Relaxed structures: CdZn6Se7

One point defect at a time was put into CdZn6Se7: Zn vacancy (site 3 of 6); Se vacancy (site 6 of 7); O interstitial. The perfect cell has 42 atoms. Its lattice was held, and the atoms relaxed.

A neutral Zn vacancy (site 3 of 6) in CdZn6Se7 (R3m), 42-atom cell, relaxed in r2SCAN:
41
Lattice="6.0659 -3.5022 0 6.0659 3.5022 0 -2.022 1.1674 23.2699" pbc="T T T"
Zn -0.001 0 0.103
Zn 4.043 0 0.103
Zn 8.087 0 0.099
Se 0 0 2.561
Se 4.044 0 2.561
Se 8.088 0 2.559
Zn 4.044 -2.335 3.374
Zn 2.022 1.168 3.374
Zn 6.066 1.167 3.374
Se 4.044 -2.335 5.828
Se 2.023 1.167 5.828
Se 6.067 1.167 5.828
Zn 2.023 -1.167 6.65
Zn 6.066 -1.169 6.65
Zn 4.044 2.335 6.65
Se 6.067 -1.16 9.096
Se 4.052 2.33 9.096
Se 8.082 2.33 9.096
Zn 0.001 0.009 9.956
Zn 4.037 -0.005 9.956
Zn 8.097 -0.005 9.956
Se 4.076 0.018 12.369
Se 8.057 0.018 12.368
Se 6.067 3.466 12.369
Zn 4.044 -2.336 13.075
Zn 2.023 1.167 13.075
Se 6.065 1.168 15.273
Se 4.043 -2.335 15.566
Se 2.022 1.168 15.566
Cd 6.065 -1.032 16.63
Cd 4.16 2.268 16.631
Cd 7.97 2.268 16.63
Se 6.065 -1.164 19.287
Se 4.045 2.334 19.288
Se 8.085 2.334 19.287
Zn 4.045 0.002 20.1
Zn 8.085 0.002 20.1
Zn 6.065 3.5 20.1
Se -0.001 0.002 22.563
Se 4.042 0 22.563
Se 8.089 0 22.562

A neutral Zn vacancy (site 3 of 6) in CdZn6Se7 (R3m), 42-atom cell, relaxed in PBEsol:
41
Lattice="6.0315 -3.4823 0 6.0315 3.4823 0 -2.0105 1.1608 23.112" pbc="T T T"
Zn -0.001 0 0.094
Zn 4.021 0 0.094
Zn 8.041 0 0.086
Se 0 0 2.544
Se 4.021 0 2.544
Se 8.042 0 2.539
Zn 2.01 1.162 3.356
Zn 6.032 1.16 3.359
Zn 10.051 1.16 3.356
Se 4.021 -2.322 5.803
Se 2.011 1.161 5.803
Se 6.032 1.16 5.806
Zn 2.012 -1.16 6.626
Zn 6.032 -1.163 6.626
Zn 4.02 2.322 6.626
Se 6.033 -1.157 9.064
Se 4.027 2.318 9.063
Se 8.04 2.318 9.064
Zn 0.002 0.004 9.919
Zn 4.018 -0.003 9.919
Zn 8.049 -0.004 9.919
Se 4.082 0.034 12.328
Se 7.981 0.035 12.328
Se 6.032 3.412 12.328
Zn 4.021 -2.322 12.995
Zn 2.011 1.161 12.995
Se 6.03 1.162 15.06
Se 4.02 -2.321 15.466
Se 2.009 1.161 15.466
Cd 6.031 -0.995 16.484
Cd 4.162 2.24 16.484
Cd 7.898 2.24 16.484
Se 6.031 -1.153 19.125
Se 4.026 2.319 19.125
Se 8.035 2.319 19.125
Zn -0.001 0 19.937
Zn 4.02 0.001 19.937
Zn 8.041 0.001 19.937
Se 0 0.003 22.393
Se 4.018 -0.001 22.393
Se 8.044 -0.001 22.393

A neutral Se vacancy (site 6 of 7) in CdZn6Se7 (R3m), 42-atom cell, relaxed in r2SCAN:
41
Lattice="6.0659 -3.5022 0 6.0659 3.5022 0 -2.022 1.1674 23.2699" pbc="T T T"
Zn 11.999 0.048 0.145
Zn 3.936 0.091 0.145
Zn 7.91 0.103 0.258
Se 3.919 0.125 2.591
Se 5.895 3.548 2.591
Se 7.819 0.155 2.741
Zn 3.891 -2.219 3.279
Zn 1.845 1.243 3.279
Zn 5.761 1.344 3.888
Se 10.122 1.085 5.753
Se 2.1 1.198 5.753
Zn 4.658 1.98 6.064
Zn 6.09 -1.673 6.732
Zn 2.472 -0.935 6.732
Se 4.233 2.226 8.785
Se 6.177 -1.226 9.072
Se 8.194 2.267 9.072
Zn 8.321 -0.134 9.735
Zn 4.155 0.014 9.844
Zn 6.109 3.399 9.844
Se 8.184 -0.055 12.218
Se 4.123 -0.037 12.287
Se 6.138 3.453 12.287
Zn 2.096 1.137 13.092
Zn 6.159 1.114 13.084
Zn 10.173 1.119 13.092
Se 2.036 1.161 15.537
Se 6.087 1.155 15.532
Se 10.122 1.158 15.537
Cd 2.033 -1.172 16.69
Cd 6.076 -1.174 16.69
Cd 4.058 2.327 16.688
Se 1.945 -1.117 19.331
Se 5.984 -1.126 19.331
Se 3.955 2.386 19.335
Zn 3.965 0.054 20.164
Zn 7.987 0.058 20.173
Zn 5.98 3.543 20.164
Se -0.116 0.069 22.619
Se 3.926 0.066 22.619
Se 7.923 0.095 22.631

A neutral Se vacancy (site 6 of 7) in CdZn6Se7 (R3m), 42-atom cell, relaxed in PBEsol:
41
Lattice="6.0315 -3.4823 0 6.0315 3.4823 0 -2.0105 1.1608 23.112" pbc="T T T"
Zn 11.943 0.039 0.147
Zn 3.927 0.085 0.147
Zn 7.876 0.096 0.256
Se 3.912 0.124 2.583
Se 5.869 3.515 2.583
Se 7.776 0.153 2.726
Zn 3.875 -2.211 3.262
Zn 1.842 1.233 3.262
Zn 5.745 1.326 3.867
Se 10.058 1.056 5.715
Se 2.104 1.208 5.715
Zn 4.643 1.963 6.044
Zn 6.05 -1.64 6.672
Zn 2.435 -0.937 6.672
Se 4.2 2.218 8.709
Se 6.133 -1.21 9.011
Se 8.135 2.259 9.011
Zn 8.264 -0.128 9.663
Zn 4.118 0.019 9.77
Zn 6.064 3.388 9.77
Se 8.127 -0.049 12.134
Se 4.088 -0.031 12.203
Se 6.091 3.44 12.203
Zn 2.073 1.136 13.003
Zn 6.114 1.113 12.992
Zn 10.105 1.119 13.003
Se 2.016 1.159 15.437
Se 6.044 1.154 15.431
Se 10.056 1.157 15.437
Cd 2.012 -1.161 16.576
Cd 6.033 -1.162 16.576
Cd 4.027 2.318 16.575
Se 1.944 -1.117 19.197
Se 5.96 -1.125 19.197
Se 3.942 2.367 19.202
Zn 3.954 0.047 20.023
Zn 7.953 0.051 20.033
Zn 5.957 3.517 20.023
Se -0.102 0.064 22.467
Se 3.915 0.056 22.467
Se 7.887 0.089 22.48

A neutral O interstitial in CdZn6Se7 (R3m), 42-atom cell, relaxed in r2SCAN:
43
Lattice="6.0659 -3.5022 0 6.0659 3.5022 0 -2.022 1.1674 23.2699" pbc="T T T"
Zn 7.935 0.046 0.126
Zn 12.01 0.032 0.116
Zn 3.894 0.052 0.126
Se 3.955 0.009 2.57
Se 8.002 0.015 2.57
Se 5.989 3.508 2.563
Zn 1.943 1.177 3.372
Zn 5.984 1.174 3.372
Zn 10.036 1.172 3.364
Se 2.004 1.141 5.816
Se 6.046 1.139 5.816
Se 10.096 1.137 5.809
Zn 6.053 -1.199 6.62
Zn 4.031 2.304 6.62
Zn 8.079 2.301 6.606
Se 8.144 2.264 9.05
Se 6.112 -1.235 9.065
Se 4.092 2.271 9.065
Zn 4.095 -0.066 9.866
Zn 8.137 -0.069 9.866
Zn 6.133 3.425 9.854
Se 4.141 -0.1 12.312
Se 8.19 -0.091 12.312
Se 6.206 3.383 12.296
Zn 10.254 1.046 13.046
Zn 2.133 1.086 13.134
Zn 6.159 1.054 13.134
Se 10.429 0.945 15.472
Se 6.219 0.939 15.573
Se 2.263 1.091 15.573
Cd 8.355 2.142 16.334
Cd 6.284 -1.404 16.798
Cd 4.325 2.207 16.798
O 6.734 3.078 18.725
Se 8.249 2.203 19.037
Se 5.781 -0.964 19.351
Se 3.692 2.422 19.351
Zn 5.63 3.716 20.144
Zn 7.789 0.063 20.184
Zn 3.807 0.17 20.184
Se 5.937 3.538 22.546
Se 3.886 0.044 22.613
Se 7.938 0.057 22.613

A neutral O interstitial in CdZn6Se7 (R3m), 42-atom cell, relaxed in PBEsol:
43
Lattice="6.0315 -3.4823 0 6.0315 3.4823 0 -2.0105 1.1608 23.112" pbc="T T T"
Zn 7.887 0.044 0.123
Zn 11.939 0.034 0.113
Zn 3.872 0.055 0.123
Se 5.954 3.489 2.547
Se 3.932 0.01 2.554
Se 7.956 0.014 2.554
Zn 1.93 1.171 3.349
Zn 5.949 1.168 3.349
Zn 9.978 1.166 3.339
Se 1.992 1.135 5.78
Se 6.012 1.133 5.78
Se 10.039 1.131 5.771
Zn 6.017 -1.191 6.576
Zn 4.007 2.292 6.576
Zn 8.033 2.289 6.561
Se 6.076 -1.228 9.008
Se 4.069 2.259 9.008
Se 8.099 2.25 8.991
Zn 4.071 -0.064 9.802
Zn 8.089 -0.069 9.802
Zn 6.099 3.405 9.787
Se 4.116 -0.096 12.235
Se 8.14 -0.091 12.235
Se 6.173 3.362 12.216
Zn 10.194 1.041 12.948
Zn 6.123 1.05 13.054
Zn 2.119 1.08 13.054
Se 10.392 0.927 15.358
Se 6.192 0.929 15.48
Se 2.258 1.081 15.48
Cd 8.331 2.116 16.208
Cd 6.253 -1.4 16.688
Cd 4.306 2.192 16.688
O 6.682 3.068 18.584
Se 8.203 2.191 18.883
Se 5.742 -0.962 19.215
Se 3.671 2.416 19.215
Zn 7.739 0.07 20.038
Zn 3.776 0.17 20.038
Zn 5.596 3.695 20.019
Se 5.902 3.519 22.403
Se 3.862 0.044 22.455
Se 7.891 0.059 22.455
